Computed properties of MnHgF2 (C2/m)

MnHgF2 was derived from MnHgCl2 (C2/m) by replacing Cl by F.

The geometry is from PBEsol (GPAW, 600 eV cutoff) under symmetry constraints. Single-point runs followed with the hybrid HSE06 (VASP), local-orbital PBEsol+U (SIESTA; U = 4 eV on Mn 3d) and r2SCAN (VASP).

Computing times, on virtual CPUs of a shared Intel Xeon server
Method | k-points | One run
PBEsol (GPAW) | 8×5×8 | 5.6 min on 8 CPUs
PBEsol+U (SIESTA) | 8×5×8 | not given
r2SCAN (VASP) | 8×5×8 | not given
HSE06 (VASP) | 5×3×5 | not given
PBEsol+DMFT (w2dynamics) | 12×12×4 | not given
One run is the wall time to compute the 8-atom cell from scratch, at fixed geometry with those k-points, plus any analysis of its bands, orbitals and charges, which differs between methods. DMFT's k-points and times are for primitive cells, which can have fewer atoms, and one run covers its bands and all the iterations of its loop.

Spin-orbit coupling is left out of the properties listed below, though the crystal holds Hg. The formation energy's elemental references include antiferromagnetic fcc Mn. Bulk MnHgF2 was computed with one antiparallel order, which can lower its symmetry. At its relaxed geometry under PBEsol, the parallel order ends within 15 meV per magnetic atom, so the true order is left open.

The crystal is monoclinic (C2/m). Its primitive cell in JSON:
{"lattice_angstrom": [[2.8575, -1.6499, -0.0384], [2.8812, 4.9919, -0.0847], [1.019, -1.718, 7.8622]], "species": ["F", "F", "F", "F", "Mn", "Mn", "Hg", "Hg"], "fractional": [[0.69, 0.1055, 0.62], [0.81, 0.3945, 0.38], [0.19, 0.6055, 0.62], [0.31, 0.8945, 0.38], [0.25, 0.25, 0.5], [0.75, 0.75, 0.5], [0.0, 0.0, 0.0001], [0.5, 0.5, 0.9999]]}

Mn has 6 F at 2.13 to 2.14 Å.

Property | Method and value
Band gap (eV) | PBEsol gives 0.05, HSE06 gives 0.68, PBEsol+U gives 0.16, r2SCAN gives 0.50
Formation energy (eV/atom) | PBEsol gives −1.501
Volume per atom (Å³) | PBEsol gives 18.70

In VASP, PBEsol gives a band gap of 0.20 eV. Dynamical mean-field theory (PBEsol+DMFT in w2dynamics; U = 6.8 eV and J = 0.76 eV on Mn d; a static U of 12 eV on F p) describes the paramagnet at 600 K. Such results depend on U and J, and a gap is typically 0.6 eV off. The paramagnet is an insulator, whose states are 0% Mn d just below the gap and 0% just above. It has a gap of about 1.0 eV and unscreened d moments of up to 4.9 μB.